Relaxed structures: AuAlS2

In AuAlS2, every Al atom was replaced by Ga or In. Each began in the structure of AuAlS2, and the atoms and the lattice relaxed within its symmetry.

AuAlS2 (P42/m), relaxed in HSE06 (VASP):
{"group": "P4_2/m", "cell": {"a": 6.273, "c": 6.002}, "sites": [["Al", "2e", 0, 0, 0.25], ["Au", "2c", 0, 0.5, 0], ["S", "4j", 0.1895, 0.8022, 0.5]]}

AuAlS2 (P42/m), relaxed in LDA (SIESTA) (doubtful: it relaxed to a cell whose proportions differ from the given one's by over 8%):
{"group": "P4_2/m", "cell": {"a": 5.492, "c": 5.989}, "sites": [["Al", "2e", 0, 0, 0.25], ["Au", "2c", 0, 0.5, 0], ["S", "4j", 0.1723, 0.7342, 0.5]]}

AuGaS2 (P42/m), relaxed in HSE06 (VASP) (doubtful: two programs disagree under PBEsol):
{"group": "P4_2/m", "cell": {"a": 6.422, "c": 6.128}, "sites": [["Au", "2c", 0, 0.5, 0], ["Ga", "2e", 0, 0, 0.25], ["S", "4j", 0.1864, 0.1942, 0]]}

AuGaS2 (P42/m), relaxed in PBEsol (VASP) (doubtful: two programs disagree under PBEsol):
{"group": "P4_2/m", "cell": {"a": 6.022, "c": 6.123}, "sites": [["Au", "2c", 0, 0.5, 0], ["Ga", "2e", 0, 0, 0.25], ["S", "4j", 0.1891, 0.7816, 0.5]]}

AuInS2 (P42/m), relaxed in HSE06 (VASP) (doubtful: two programs disagree under PBEsol):
{"group": "P4_2/m", "cell": {"a": 6.33, "c": 6.781}, "sites": [["Au", "2c", 0, 0.5, 0], ["In", "2e", 0, 0, 0.25], ["S", "4j", 0.203, 0.7908, 0.5]]}

AuInS2 (P42/m), relaxed in PBEsol (VASP) (doubtful: two programs disagree under PBEsol):
{"group": "P4_2/m", "cell": {"a": 5.83, "c": 6.786}, "sites": [["Au", "2c", 0, 0.5, 0], ["In", "2e", 0, 0, 0.25], ["S", "4j", 0.1973, 0.7495, 0.5]]}

AuInS2 (P42/m), relaxed in LDA (SIESTA) (doubtful: it relaxed to a cell whose proportions differ from the given one's by over 8%):
{"group": "P4_2/m", "cell": {"a": 5.534, "c": 6.714}, "sites": [["Au", "2c", 0, 0.5, 0], ["In", "2e", 0, 0, 0.25], ["S", "4j", 0.191, 0.72, 0.5]]}

AuGaS2 (P42/m), held on the lattice of AuAlS2, relaxed in HSE06 (VASP) (doubtful: two programs disagree under PBEsol):
{"group": "P4_2/m", "cell": {"a": 6.272, "c": 6.002}, "sites": [["Au", "2c", 0, 0.5, 0], ["Ga", "2e", 0, 0, 0.25], ["S", "4j", 0.193, 0.7994, 0.5]]}
